Relaxed structures: ZnMn2CrO6

In ZnMn2CrO6, every Mn atom was replaced by Fe or Co. Each began in the structure of ZnMn2CrO6, and the atoms and the lattice relaxed within its symmetry.

ZnMn2CrO6 (R3), spin-polarized, relaxed in PBEsol (VASP):
{"group": "R3", "cell": {"a": 4.94, "c": 13.534}, "sites": [["Cr", "3a", 0, 0, 0.5081], ["Mn", "3a", 0, 0, 0.196], ["Mn", "3a", 0, 0, 0.705], ["O", "9b", 0.0218, 0.6769, 0.7752], ["O", "9b", 0.0501, 0.3516, 0.2706], ["Zn", "3a", 0, 0, 0.9874]]}

ZnCo2CrO6 (R3), held on the lattice of ZnMn2CrO6, spin-polarized, relaxed in PBEsol (VASP):
{"group": "R3", "cell": {"a": 4.94, "c": 13.534}, "sites": [["Co", "3a", 0, 0, 0.2743], ["Co", "3a", 0, 0, 0.7818], ["Cr", "3a", 0, 0, 0.4743], ["O", "9b", 0.0063, 0.6858, 0.8698], ["O", "9b", 0.0269, 0.3056, 0.3771], ["Zn", "3a", 0, 0, 0.9908]]}
